Relaxed structures: Ba2AuSb

Films of Ba2AuSb with (110) faces were cut to different thicknesses. Each has the bulk's composition, and bare surfaces. Indices refer to the conventional cell of the ordered crystal (Fm-3m). The in-plane lattice was held at the bulk's, and all atoms relaxed.

Ba2AuSb (Fm-3m), relaxed in r2SCAN+D3(BJ):
{"group": "Fm-3m", "cell": {"a": 8.203}, "sites": [["Au", "4a", 0, 0, 0], ["Ba", "8c", 0.25, 0.25, 0.25], ["Sb", "4b", 0, 0, 0.5]]}

The (110) surface of Ba2AuSb (Fm-3m), 5.7 Å film, relaxed in HSE06:
8
Lattice="5.8521 0 0 0 8.2761 0 0 0 15.8662" pbc="T T F"
Ba 0 2.017 6.517
Ba 0 6.259 6.517
Sb 2.926 0 6.553
Au 2.926 4.138 6.726
Au 0 0 9.141
Ba 2.926 2.121 9.349
Sb 0 4.138 9.313
Ba 2.926 6.156 9.349

The (110) surface of Ba2AuSb (Fm-3m), 5.7 Å film, relaxed in PBEsol:
8
Lattice="5.7324 0 0 0 8.1069 0 0 0 15.8662" pbc="T T F"
Ba 0 2.019 6.506
Ba 0 6.088 6.506
Sb 2.866 0 6.552
Au 2.866 4.053 6.889
Au 0 0 8.977
Sb 0 4.053 9.315
Ba 2.866 2.034 9.36
Ba 2.866 6.073 9.36

The (110) surface of Ba2AuSb (Fm-3m), 5.7 Å film, relaxed in r2SCAN:
8
Lattice="5.8465 0 0 0 8.2682 0 0 0 15.8662" pbc="T T F"
Sb 2.923 0 6.523
Ba 0 2.035 6.511
Ba 0 6.233 6.511
Au 2.923 4.134 6.786
Au 0 0 9.081
Sb 0 4.134 9.343
Ba 2.923 2.099 9.355
Ba 2.923 6.169 9.355

The (110) surface of Ba2AuSb (Fm-3m), 5.7 Å film, relaxed in r2SCAN+D3(BJ):
8
Lattice="5.8003 0 0 0 8.2029 0 0 0 15.8662" pbc="T T F"
Sb 2.9 0 6.517
Ba 0 2.032 6.497
Ba 0 6.171 6.497
Au 2.9 4.101 6.795
Au 0 0 9.071
Sb 0 4.101 9.349
Ba 2.9 2.07 9.37
Ba 2.9 6.133 9.37

The (110) surface of Ba2AuSb (Fm-3m), 8.6 Å film, relaxed in HSE06:
12
Lattice="5.8521 0 0 0 8.2761 0 0 0 18.7324" pbc="T T F"
Sb 2.926 0 6.446
Ba 0 2.018 6.509
Ba 0 6.258 6.509
Au 2.926 4.138 6.635
Au 0 0 9.366
Ba 2.926 2.065 9.366
Sb 0 4.138 9.366
Ba 2.926 6.211 9.366
Au 2.926 4.138 12.097
Ba 0 2.018 12.223
Ba 0 6.258 12.223
Sb 2.926 0 12.286

The (110) surface of Ba2AuSb (Fm-3m), 8.6 Å film, relaxed in PBEsol:
12
Lattice="5.7324 0 0 0 8.1069 0 0 0 18.7324" pbc="T T F"
Sb 2.866 0 6.457
Ba 0 2.002 6.551
Ba 0 6.105 6.551
Au 2.866 4.053 6.803
Au 0 0 9.366
Ba 2.866 1.994 9.366
Sb 0 4.053 9.366
Ba 2.866 6.113 9.366
Au 2.866 4.053 11.929
Ba 0 2.002 12.181
Ba 0 6.105 12.181
Sb 2.866 0 12.275

The (110) surface of Ba2AuSb (Fm-3m), 8.6 Å film, relaxed in r2SCAN:
12
Lattice="5.8465 0 0 0 8.2682 0 0 0 18.7324" pbc="T T F"
Sb 2.923 0 6.422
Ba 0 2.027 6.507
Ba 0 6.241 6.507
Au 2.923 4.134 6.696
Au 0 0 9.366
Ba 2.923 2.05 9.366
Sb 0 4.134 9.366
Ba 2.923 6.218 9.366
Au 2.923 4.134 12.036
Ba 0 2.027 12.225
Ba 0 6.241 12.225
Sb 2.923 0 12.31

The (110) surface of Ba2AuSb (Fm-3m), 8.6 Å film, relaxed in r2SCAN+D3(BJ):
12
Lattice="5.8003 0 0 0 8.2029 0 0 0 18.7324" pbc="T T F"
Sb 2.9 0 6.418
Ba 0 2.02 6.501
Ba 0 6.183 6.501
Au 2.9 4.101 6.708
Au 0 0 9.366
Ba 2.9 2.025 9.366
Sb 0 4.101 9.366
Ba 2.9 6.178 9.366
Au 2.9 4.101 12.025
Ba 0 2.02 12.231
Ba 0 6.183 12.231
Sb 2.9 0 12.315

The (110) surface of Ba2AuSb (Fm-3m), 11.5 Å film, relaxed in HSE06:
16
Lattice="5.8521 0 0 0 8.2761 0 0 0 21.5986" pbc="T T F"
Sb 2.926 0 6.446
Ba 0 2.017 6.464
Ba 0 6.259 6.464
Au 2.926 4.138 6.632
Au 0 0 9.219
Ba 2.926 2.063 9.348
Sb 0 4.138 9.287
Ba 2.926 6.213 9.348
Sb 2.926 0 12.311
Ba 0 2.075 12.251
Ba 0 6.201 12.251
Au 2.926 4.138 12.38
Au 0 0 14.967
Ba 2.926 2.121 15.134
Ba 2.926 6.155 15.134
Sb 0 4.138 15.153

The (110) surface of Ba2AuSb (Fm-3m), 11.5 Å film, relaxed in PBEsol:
16
Lattice="5.7324 0 0 0 8.1069 0 0 0 21.5986" pbc="T T F"
Sb 2.866 0 6.508
Ba 0 2 6.52
Ba 0 6.106 6.52
Au 2.866 4.053 6.829
Au 0 0 9.193
Sb 0 4.053 9.296
Ba 2.866 2.005 9.395
Ba 2.866 6.102 9.395
Ba 0 2.049 12.203
Ba 0 6.058 12.203
Sb 2.866 0 12.302
Au 2.866 4.053 12.406
Au 0 0 14.769
Ba 2.866 2.053 15.079
Sb 0 4.053 15.091
Ba 2.866 6.054 15.079

The (110) surface of Ba2AuSb (Fm-3m), 11.5 Å film, relaxed in r2SCAN:
16
Lattice="5.8465 0 0 0 8.2682 0 0 0 21.5986" pbc="T T F"
Sb 2.923 0 6.422
Ba 0 2.024 6.464
Ba 0 6.244 6.464
Au 2.923 4.134 6.686
Au 0 0 9.211
Ba 2.923 2.054 9.347
Sb 0 4.134 9.293
Ba 2.923 6.215 9.347
Sb 2.923 0 12.306
Ba 0 2.081 12.251
Ba 0 6.188 12.251
Au 2.923 4.134 12.387
Au 0 0 14.913
Ba 2.923 2.11 15.134
Ba 2.923 6.159 15.134
Sb 0 4.134 15.177

The (110) surface of Ba2AuSb (Fm-3m), 11.5 Å film, relaxed in r2SCAN+D3(BJ):
16
Lattice="5.8003 0 0 0 8.2029 0 0 0 21.5986" pbc="T T F"
Sb 2.9 0 6.432
Ba 0 2.017 6.466
Ba 0 6.186 6.466
Au 2.9 4.101 6.706
Au 0 0 9.231
Sb 0 4.101 9.296
Ba 2.9 2.032 9.36
Ba 2.9 6.171 9.36
Ba 0 2.069 12.239
Ba 0 6.134 12.239
Sb 2.9 0 12.303
Au 2.9 4.101 12.368
Au 0 0 14.892
Ba 2.9 2.085 15.132
Ba 2.9 6.118 15.132
Sb 0 4.101 15.167

The (110) surface of Ba2AuSb (Fm-3m), 14.3 Å film, relaxed in HSE06:
20
Lattice="5.8521 0 0 0 8.2761 0 0 0 24.4647" pbc="T T F"
Sb 2.926 0 6.401
Ba 0 2.015 6.441
Ba 0 6.261 6.441
Au 2.926 4.138 6.585
Au 0 0 9.213
Ba 2.926 2.068 9.306
Sb 0 4.138 9.279
Ba 2.926 6.208 9.306
Sb 2.926 0 12.232
Ba 0 2.079 12.232
Au 2.926 4.138 12.232
Ba 0 6.197 12.232
Ba 2.926 2.068 15.158
Sb 0 4.138 15.186
Ba 2.926 6.208 15.158
Au 0 0 15.252
Au 2.926 4.138 17.88
Ba 0 2.015 18.024
Ba 0 6.261 18.024
Sb 2.926 0 18.064

The (110) surface of Ba2AuSb (Fm-3m), 14.3 Å film, relaxed in PBEsol:
20
Lattice="5.7324 0 0 0 8.1069 0 0 0 24.4647" pbc="T T F"
Sb 2.866 0 6.48
Ba 0 2 6.531
Ba 0 6.107 6.531
Au 2.866 4.053 6.801
Au 0 0 9.22
Sb 0 4.053 9.332
Ba 2.866 2.013 9.37
Ba 2.866 6.094 9.37
Sb 2.866 0 12.232
Ba 0 2.043 12.232
Au 2.866 4.053 12.232
Ba 0 6.064 12.232
Ba 2.866 2.013 15.095
Sb 0 4.053 15.132
Ba 2.866 6.094 15.095
Au 0 0 15.245
Au 2.866 4.053 17.664
Ba 0 2 17.933
Ba 0 6.107 17.933
Sb 2.866 0 17.985

The (110) surface of Ba2AuSb (Fm-3m), 14.3 Å film, relaxed in r2SCAN:
20
Lattice="5.8465 0 0 0 8.2682 0 0 0 24.4647" pbc="T T F"
Sb 2.923 0 6.38
Ba 0 2.024 6.44
Ba 0 6.244 6.44
Au 2.923 4.134 6.641
Au 0 0 9.2
Ba 2.923 2.06 9.307
Sb 0 4.134 9.284
Ba 2.923 6.208 9.307
Sb 2.923 0 12.232
Ba 0 2.079 12.232
Au 2.923 4.134 12.232
Ba 0 6.189 12.232
Ba 2.923 2.06 15.158
Sb 0 4.134 15.18
Ba 2.923 6.208 15.158
Au 0 0 15.265
Au 2.923 4.134 17.824
Ba 0 2.024 18.024
Ba 0 6.244 18.024
Sb 2.923 0 18.085

The (110) surface of Ba2AuSb (Fm-3m), 14.3 Å film, relaxed in r2SCAN+D3(BJ):
20
Lattice="5.8003 0 0 0 8.2029 0 0 0 24.4647" pbc="T T F"
Sb 2.9 0 6.398
Ba 0 2.016 6.454
Ba 0 6.187 6.454
Au 2.9 4.101 6.67
Au 0 0 9.233
Ba 2.9 2.039 9.327
Sb 0 4.101 9.3
Ba 2.9 6.164 9.327
Sb 2.9 0 12.232
Ba 0 2.064 12.232
Au 2.9 4.101 12.232
Ba 0 6.139 12.232
Ba 2.9 2.039 15.138
Ba 2.9 6.164 15.138
Au 0 0 15.232
Sb 0 4.101 15.165
Au 2.9 4.101 17.794
Ba 0 2.016 18.01
Ba 0 6.187 18.01
Sb 2.9 0 18.067
